Relaxed structures: Na3V6N11

A uniaxial stress strained Na3V6N11 along [100]. Positive strain is tensile. Indices refer to the conventional cell of the ordered crystal (P4bm). The atoms and the rest of the lattice relaxed, so that the only stress is the imposed one.

Na3V6N11 (P4bm), relaxed in r2SCAN+D3(BJ):
{"group": "P4bm", "cell": {"a": 10.382, "c": 5.047}, "sites": [["N", "2b", 0, 0.5, 0.1014], ["N", "4c", 0.1391, 0.6391, 0.6889], ["N", "8d", 0.0719, 0.7698, 0.1821], ["N", "8d", 0.0857, 0.1771, 0.6295], ["Na", "2a", 0, 0, 0.9895], ["Na", "4c", 0.1774, 0.3226, 0.0085], ["V", "4c", 0.1188, 0.6188, 0.0518], ["V", "8d", 0.073, 0.7874, 0.5333]]}

Na3V6N11 (P4bm), -1% uniaxial strain along [100], relaxed in r2SCAN:
{"group": "Pba2", "cell": {"a": 10.337, "b": 10.486, "c": 5.108}, "sites": [["N", "2b", 0, 0.5, 0.0949], ["N", "4c", 0.0721, 0.7677, 0.1868], ["N", "4c", 0.0824, 0.1722, 0.6302], ["N", "4c", 0.1415, 0.6427, 0.6941], ["N", "4c", 0.1817, 0.9141, 0.6255], ["N", "4c", 0.2302, 0.0729, 0.1861], ["Na", "2a", 0, 0, 0.9891], ["Na", "4c", 0.1762, 0.3218, 0.9999], ["V", "4c", 0.0757, 0.7886, 0.5336], ["V", "4c", 0.1192, 0.6192, 0.0527], ["V", "4c", 0.2129, 0.0728, 0.5335]]}

Na3V6N11 (P4bm), -1% uniaxial strain along [100], relaxed in PBEsol:
{"group": "Pba2", "cell": {"a": 10.338, "b": 10.483, "c": 5.078}, "sites": [["N", "2b", 0, 0.5, 0.0951], ["N", "4c", 0.0717, 0.7679, 0.1859], ["N", "4c", 0.0832, 0.1723, 0.629], ["N", "4c", 0.1407, 0.6418, 0.6933], ["N", "4c", 0.1811, 0.9136, 0.6248], ["N", "4c", 0.2301, 0.0724, 0.1852], ["Na", "2a", 0, 0, 0.9919], ["Na", "4c", 0.1761, 0.3224, 0.0011], ["V", "4c", 0.0755, 0.7881, 0.5344], ["V", "4c", 0.1192, 0.6192, 0.0528], ["V", "4c", 0.2133, 0.0727, 0.5343]]}

Na3V6N11 (P4bm), -1% uniaxial strain along [100], relaxed in r2SCAN+D3(BJ):
{"group": "Pba2", "cell": {"a": 10.279, "b": 10.427, "c": 5.057}, "sites": [["N", "2b", 0, 0.5, 0.1025], ["N", "4c", 0.0715, 0.7691, 0.1824], ["N", "4c", 0.0838, 0.1717, 0.6325], ["N", "4c", 0.1379, 0.6393, 0.6886], ["N", "4c", 0.1833, 0.9118, 0.6268], ["N", "4c", 0.2288, 0.0725, 0.1817], ["Na", "2a", 0, 0, 0.9895], ["Na", "4c", 0.1763, 0.3216, 0.0095], ["V", "4c", 0.0745, 0.7881, 0.5328], ["V", "4c", 0.1189, 0.619, 0.0513], ["V", "4c", 0.2137, 0.0712, 0.5327]]}

Na3V6N11 (P4bm), -2% uniaxial strain along [100], relaxed in r2SCAN:
{"group": "Pba2", "cell": {"a": 10.232, "b": 10.527, "c": 5.121}, "sites": [["N", "2b", 0, 0.5, 0.0958], ["N", "4c", 0.0716, 0.767, 0.1871], ["N", "4c", 0.0808, 0.1675, 0.6324], ["N", "4c", 0.1405, 0.643, 0.694], ["N", "4c", 0.1871, 0.9121, 0.6228], ["N", "4c", 0.2288, 0.0732, 0.1858], ["Na", "2a", 0, 0, 0.9898], ["Na", "4c", 0.1753, 0.3209, 0.0013], ["V", "4c", 0.0771, 0.7891, 0.533], ["V", "4c", 0.1194, 0.6193, 0.0522], ["V", "4c", 0.2139, 0.0712, 0.5328]]}

Na3V6N11 (P4bm), -2% uniaxial strain along [100], relaxed in PBEsol:
{"group": "Pba2", "cell": {"a": 10.233, "b": 10.523, "c": 5.093}, "sites": [["N", "2b", 0, 0.5, 0.0959], ["N", "4c", 0.0714, 0.7672, 0.1863], ["N", "4c", 0.0818, 0.1681, 0.6311], ["N", "4c", 0.1397, 0.642, 0.6932], ["N", "4c", 0.186, 0.9117, 0.6225], ["N", "4c", 0.2287, 0.0727, 0.185], ["Na", "2a", 0, 0, 0.9921], ["Na", "4c", 0.1755, 0.3218, 0.0025], ["V", "4c", 0.0768, 0.7885, 0.5338], ["V", "4c", 0.1194, 0.6193, 0.0522], ["V", "4c", 0.2142, 0.0712, 0.5336]]}

Na3V6N11 (P4bm), -2% uniaxial strain along [100], relaxed in r2SCAN+D3(BJ):
{"group": "Pba2", "cell": {"a": 10.175, "b": 10.469, "c": 5.07}, "sites": [["N", "2b", 0, 0.5, 0.1032], ["N", "4c", 0.0711, 0.7685, 0.1829], ["N", "4c", 0.0818, 0.1662, 0.6347], ["N", "4c", 0.1369, 0.6397, 0.6886], ["N", "4c", 0.1894, 0.9095, 0.6236], ["N", "4c", 0.2276, 0.0728, 0.1815], ["Na", "2a", 0, 0, 0.9904], ["Na", "4c", 0.1756, 0.3209, 0.0111], ["V", "4c", 0.0761, 0.7888, 0.5323], ["V", "4c", 0.119, 0.6191, 0.0507], ["V", "4c", 0.2148, 0.0694, 0.532]]}

Na3V6N11 (P4bm), -3% uniaxial strain along [100], relaxed in r2SCAN:
{"group": "Pba2", "cell": {"a": 10.128, "b": 10.567, "c": 5.133}, "sites": [["N", "2b", 0, 0.5, 0.0966], ["N", "4c", 0.0712, 0.7663, 0.1875], ["N", "4c", 0.0791, 0.1627, 0.6342], ["N", "4c", 0.1395, 0.6433, 0.6939], ["N", "4c", 0.1925, 0.9101, 0.6198], ["N", "4c", 0.2274, 0.0735, 0.1854], ["Na", "2a", 0, 0, 0.9912], ["Na", "4c", 0.1748, 0.3204, 0.0036], ["V", "4c", 0.0785, 0.7897, 0.5324], ["V", "4c", 0.1196, 0.6194, 0.0516], ["V", "4c", 0.2149, 0.0695, 0.5321]]}

Na3V6N11 (P4bm), -3% uniaxial strain along [100], relaxed in PBEsol:
{"group": "Pba2", "cell": {"a": 10.129, "b": 10.561, "c": 5.107}, "sites": [["N", "2b", 0, 0.5, 0.0966], ["N", "4c", 0.071, 0.7666, 0.1867], ["N", "4c", 0.08, 0.1632, 0.6327], ["N", "4c", 0.1388, 0.6424, 0.6932], ["N", "4c", 0.1916, 0.9097, 0.6194], ["N", "4c", 0.2274, 0.073, 0.1847], ["Na", "2a", 0, 0, 0.9932], ["Na", "4c", 0.1751, 0.3214, 0.0052], ["V", "4c", 0.0783, 0.7891, 0.5331], ["V", "4c", 0.1196, 0.6195, 0.0516], ["V", "4c", 0.2153, 0.0695, 0.5328]]}

Na3V6N11 (P4bm), -3% uniaxial strain along [100], relaxed in r2SCAN+D3(BJ):
{"group": "Pba2", "cell": {"a": 10.071, "b": 10.507, "c": 5.083}, "sites": [["N", "2b", 0, 0.5, 0.1039], ["N", "4c", 0.0706, 0.7679, 0.1831], ["N", "4c", 0.0799, 0.1611, 0.6363], ["N", "4c", 0.1359, 0.6402, 0.6885], ["N", "4c", 0.1951, 0.9073, 0.6201], ["N", "4c", 0.2263, 0.0731, 0.1812], ["Na", "2a", 0, 0, 0.9923], ["Na", "4c", 0.1755, 0.3208, 0.0144], ["V", "4c", 0.0775, 0.7894, 0.5315], ["V", "4c", 0.1191, 0.6194, 0.0499], ["V", "4c", 0.2158, 0.0677, 0.5311]]}

Na3V6N11 (P4bm), -3% uniaxial strain along [100], other dimensions held, relaxed in r2SCAN:
{"group": "Pba2", "cell": {"a": 10.128, "b": 10.441, "c": 5.097}, "sites": [["N", "2b", 0, 0.5, 0.1038], ["N", "4c", 0.071, 0.7686, 0.1836], ["N", "4c", 0.0814, 0.1649, 0.6352], ["N", "4c", 0.1364, 0.6396, 0.6893], ["N", "4c", 0.1913, 0.9086, 0.6228], ["N", "4c", 0.2272, 0.0728, 0.1822], ["Na", "2a", 0, 0, 0.9907], ["Na", "4c", 0.1753, 0.3208, 0.0108], ["V", "4c", 0.0764, 0.7887, 0.5315], ["V", "4c", 0.1193, 0.6194, 0.0502], ["V", "4c", 0.2153, 0.0689, 0.5313]]}

Na3V6N11 (P4bm), -3% uniaxial strain along [100], other dimensions held, relaxed in PBEsol:
{"group": "Pba2", "cell": {"a": 10.129, "b": 10.442, "c": 5.064}, "sites": [["N", "2b", 0, 0.5, 0.104], ["N", "4c", 0.0708, 0.7688, 0.1824], ["N", "4c", 0.0824, 0.1656, 0.6339], ["N", "4c", 0.1354, 0.6385, 0.6879], ["N", "4c", 0.1904, 0.9082, 0.6226], ["N", "4c", 0.227, 0.0722, 0.1809], ["Na", "2a", 0, 0, 0.9926], ["Na", "4c", 0.1756, 0.3218, 0.014], ["V", "4c", 0.0761, 0.7881, 0.5323], ["V", "4c", 0.1193, 0.6193, 0.0501], ["V", "4c", 0.2157, 0.0688, 0.5319]]}

Na3V6N11 (P4bm), -3% uniaxial strain along [100], other dimensions held, relaxed in r2SCAN+D3(BJ):
{"group": "Pba2", "cell": {"a": 10.071, "b": 10.382, "c": 5.045}, "sites": [["N", "2b", 0, 0.5, 0.1115], ["N", "4c", 0.0703, 0.77, 0.1793], ["N", "4c", 0.0823, 0.1632, 0.6374], ["N", "4c", 0.1326, 0.6364, 0.6839], ["N", "4c", 0.194, 0.9057, 0.623], ["N", "4c", 0.2261, 0.0723, 0.1779], ["Na", "2a", 0, 0, 0.9914], ["Na", "4c", 0.1758, 0.3209, 0.0216], ["V", "4c", 0.0754, 0.7884, 0.5308], ["V", "4c", 0.1188, 0.6192, 0.0486], ["V", "4c", 0.2164, 0.0669, 0.5304]]}
